Relaxed structures: Au3In2Sb

One point defect at a time was put into Au3In2Sb: Sb vacancy; Sb-on-Au antisite (site 2 of 2); H interstitial. The perfect cell has 36 atoms. Its lattice was held, and the atoms relaxed.

Au3In2Sb (C2/m), relaxed in r2SCAN:
{"group": "C2/m", "cell": {"a": 7.475, "b": 13.037, "c": 5.605, "beta": 90.0}, "sites": [["Au", "2a", 0, 0, 0], ["Au", "2c", 0, 0, 0.5], ["Au", "4g", 0, 0.3329, 0], ["Au", "4h", 0, 0.3334, 0.5], ["In", "8j", 0.1635, 0.168, 0.749], ["Sb", "4i", 0.173, 0.5, 0.7499]]}

Au3In2Sb (C2/m), relaxed in PBEsol:
{"group": "C2/m", "cell": {"a": 7.431, "b": 12.956, "c": 5.55, "beta": 90.0}, "sites": [["Au", "2a", 0, 0, 0], ["Au", "2c", 0, 0, 0.5], ["Au", "4g", 0, 0.3335, 0], ["Au", "4h", 0, 0.3339, 0.5], ["In", "8j", 0.1635, 0.1679, 0.2509], ["Sb", "4i", 0.1711, 0.5, 0.2502]]}

A neutral Sb vacancy in Au3In2Sb (C2/m), 36-atom cell, relaxed in r2SCAN:
35
Lattice="0 -7.4754 -5.6051 -6.5186 3.7377 -5.6051 6.5186 3.7377 -5.6051" pbc="T T T"
Au 0 -0.023 -13.971
Sb 0 2.471 -12.651
In -2.126 -1.26 -12.49
In 2.126 -1.26 -12.49
Au -4.336 -0.029 -11.24
Au 4.336 -0.029 -11.24
Au -2.163 -3.748 -11.145
Au 2.163 -3.748 -11.145
Au 0 0.024 -11.139
Sb 0 5.055 -9.869
In -4.308 -2.513 -9.777
In 4.308 -2.513 -9.777
In -2.204 1.209 -9.783
In 2.204 1.209 -9.783
Au -2.199 -3.768 -8.412
Au 2.199 -3.768 -8.412
Au -4.406 0.042 -8.434
Au 0 -0.01 -8.448
Au 4.406 0.042 -8.434
Au -2.167 3.753 -8.384
Au 2.167 3.753 -8.384
Sb 0 -5.021 -7.128
In -2.195 -1.232 -7.123
In 2.195 -1.232 -7.123
In -4.334 2.512 -6.988
In 4.334 2.512 -6.988
Sb 0 2.549 -6.897
Au 0 0.032 -5.686
Au 0 -7.396 -5.595
Au -4.306 -0.041 -5.607
Au 4.306 -0.041 -5.607
Sb 0 -2.402 -4.264
In -2.194 1.206 -4.208
In 2.194 1.206 -4.208
Au 0 -0.043 -2.836

A neutral Sb vacancy in Au3In2Sb (C2/m), 36-atom cell, relaxed in PBEsol:
35
Lattice="0 -7.4306 -5.5503 -6.4781 3.7153 -5.5503 6.4781 3.7153 -5.5503" pbc="T T T"
Au 0 -0.014 -13.838
Sb 0 2.46 -12.502
In -2.123 -1.248 -12.39
In 2.123 -1.248 -12.39
Au -2.146 -3.721 -11.046
Au 2.146 -3.721 -11.046
Au 0 0.007 -11.037
Sb 0 5.007 -9.767
In -4.283 -2.497 -9.68
In 4.283 -2.497 -9.68
In -2.189 1.202 -9.697
In 2.189 1.202 -9.697
Au 0 0.013 -8.357
Au -2.169 -3.74 -8.336
Au 2.169 -3.74 -8.336
Au -4.377 0.036 -8.345
Au 4.377 0.036 -8.345
Au -2.147 3.722 -8.306
Au 2.147 3.722 -8.306
Sb 0 -4.972 -7.044
In -2.174 -1.225 -7.044
In 2.174 -1.225 -7.044
In -4.309 2.496 -6.917
In 4.309 2.496 -6.917
Sb 0 2.526 -6.848
Au -2.157 -3.741 -5.578
Au 2.157 -3.741 -5.578
Au -4.29 -0.033 -5.551
Au 0 0.022 -5.615
Au 4.29 -0.033 -5.551
Au 0 -7.356 -5.54
Sb 0 -2.415 -4.215
In -2.177 1.203 -4.167
In 2.177 1.203 -4.167
Au 0 -0.042 -2.801

A neutral Sb-on-Au antisite (site 2 of 2) in Au3In2Sb (C2/m), 36-atom cell, relaxed in r2SCAN:
36
Lattice="0 -7.4754 -5.6051 -6.5186 3.7377 -5.6051 6.5186 3.7377 -5.6051" pbc="T T T"
Au -0.002 -0.053 -14.004
In -2.199 -1.124 -12.681
In 2.208 -1.237 -12.594
Sb 0.02 2.427 -12.598
Au 0.023 -0.004 -11.206
Au 4.341 0.008 -11.188
Au 2.183 3.733 -11.199
In 4.339 -2.479 -9.794
Sb 0.072 -2.414 -9.753
In -2.177 1.217 -9.842
In 2.221 1.23 -9.804
Sb -0.003 5.011 -9.836
In -4.487 -2.421 -9.719
Au -2.208 -3.703 -8.374
Au 2.168 -3.731 -8.422
Au -4.291 0 -8.408
Au 0.021 0 -8.408
Au 4.376 0 -8.408
Au -2.208 3.703 -8.441
Au 2.168 3.731 -8.393
In -4.487 2.421 -7.096
Sb 0.072 2.414 -7.062
Sb -0.003 -5.011 -6.979
In -2.177 -1.217 -6.973
In 2.221 -1.23 -7.012
In 4.339 2.479 -7.021
Au 2.183 -3.733 -5.617
Au 0.023 0.004 -5.609
Au 4.341 -0.008 -5.627
Sb -2.274 3.738 -5.605
Au 2.242 3.738 -5.605
Au 6.48 3.738 -5.605
Sb 0.02 -2.427 -4.217
In 2.208 1.237 -4.221
In -2.199 1.124 -4.134
Au -0.002 0.053 -2.811

A neutral Sb-on-Au antisite (site 2 of 2) in Au3In2Sb (C2/m), 36-atom cell, relaxed in PBEsol:
36
Lattice="0 -7.4306 -5.5503 -6.4781 3.7153 -5.5503 6.4781 3.7153 -5.5503" pbc="T T T"
Au -0.003 -0.045 -13.868
In -2.18 -1.119 -12.559
In 2.189 -1.227 -12.47
Sb 0.019 2.435 -12.478
Au 0.019 0 -11.096
Au 4.322 0.004 -11.08
In 4.313 -2.468 -9.7
Sb 0.07 -2.413 -9.657
In -2.16 1.215 -9.742
In 2.205 1.224 -9.711
Sb -0.003 4.968 -9.73
In -4.455 -2.409 -9.625
Au -2.188 3.687 -8.354
Au -2.188 -3.687 -8.297
Au 2.151 -3.712 -8.339
Au -4.272 0 -8.325
Au 0.021 0 -8.325
Au 4.351 0 -8.325
Au 2.151 3.712 -8.312
In -4.455 2.409 -7.026
Sb 0.07 2.413 -6.994
In 4.313 2.468 -6.951
Sb -0.003 -4.968 -6.921
In -2.16 -1.215 -6.909
In 2.205 -1.224 -6.94
Au 2.167 -3.715 -5.561
Au 0.019 0 -5.555
Au 4.322 -0.004 -5.571
Sb -2.254 3.715 -5.55
Au 2.212 3.715 -5.55
Au 6.446 3.715 -5.55
Au -4.311 -0.001 -5.539
Sb 0.019 -2.435 -4.173
In 2.189 1.227 -4.181
In -2.18 1.119 -4.092
Au -0.003 0.045 -2.783

A neutral H interstitial in Au3In2Sb (C2/m), 36-atom cell, relaxed in r2SCAN:
37
Lattice="0 -7.4754 -5.6051 -6.5186 3.7377 -5.6051 6.5186 3.7377 -5.6051" pbc="T T T"
Au 0.016 0.03 -14.06
In 2.209 -1.253 -12.657
In -2.151 -1.241 -12.691
Sb 0.04 2.416 -12.592
Au -4.302 -0.056 -11.247
Au 0.025 -0.062 -11.239
Au -2.143 3.74 -11.24
In 4.395 -2.622 -10.026
In -4.3 -2.543 -9.85
In 2.212 1.228 -9.882
Sb 0.042 -2.471 -9.809
In -2.147 1.193 -9.84
Sb 0.037 4.998 -9.792
Au -2.151 -3.772 -8.457
H 3.403 -1.502 -8.485
Au 4.386 -0.056 -8.472
Au -4.325 -0.03 -8.458
Au 2.185 -3.817 -8.449
Au 0.087 -0.017 -8.425
Au -2.144 3.7 -8.444
Au 2.21 3.706 -8.448
In -2.175 -1.237 -7.095
In -4.264 2.481 -7.064
In 4.359 2.456 -7.092
Sb 0.02 -5.061 -7.007
Sb 0.028 2.434 -7.033
In 2.122 -1.263 -6.832
Au -2.148 -3.722 -5.677
Au -4.319 0.003 -5.656
Au -6.435 3.626 -5.665
Au -0.092 0.002 -5.617
Au 2.187 3.699 -5.649
Au -2.137 3.757 -5.646
Sb -0.014 -2.476 -4.164
In -2.203 1.233 -4.226
In 2.211 1.183 -4.249
Au 0.035 0.01 -2.838

A neutral H interstitial in Au3In2Sb (C2/m), 36-atom cell, relaxed in PBEsol:
37
Lattice="0 -7.4306 -5.5503 -6.4781 3.7153 -5.5503 6.4781 3.7153 -5.5503" pbc="T T T"
Au 0.01 0.01 -13.935
In -2.143 -1.223 -12.55
In 2.201 -1.243 -12.529
Sb 0.028 2.414 -12.502
Au -4.307 -0.061 -11.128
Au 0.028 -0.034 -11.135
Au -2.116 3.735 -11.125
In 4.418 -2.587 -10.025
In 2.201 1.199 -9.757
In -4.271 -2.524 -9.739
Sb 0.041 -2.456 -9.735
In -2.143 1.197 -9.748
Sb 0.038 4.948 -9.706
Au -2.122 -3.735 -8.37
Au 2.239 -3.63 -8.362
H 3.328 -1.706 -8.382
Au 4.289 -0.166 -8.374
Au -4.304 -0.027 -8.366
Au -2.138 3.698 -8.36
Au 2.197 3.687 -8.366
Au 0.063 -0.025 -8.337
Sb 0.052 -4.999 -6.994
In -2.156 -1.23 -7.009
In -4.227 2.448 -6.995
Sb 0.021 2.445 -6.993
In 4.338 2.418 -7.044
In 2.095 -1.21 -6.695
Au -2.112 -3.692 -5.611
Au -4.299 -0.029 -5.593
Au -6.357 3.603 -5.624
Au -2.118 3.733 -5.589
Au 2.168 3.658 -5.598
Au -0.088 0.043 -5.55
In -2.195 1.237 -4.184
In 2.193 1.235 -4.154
Sb -0.025 -2.485 -4.132
Au 0.029 -0.009 -2.812
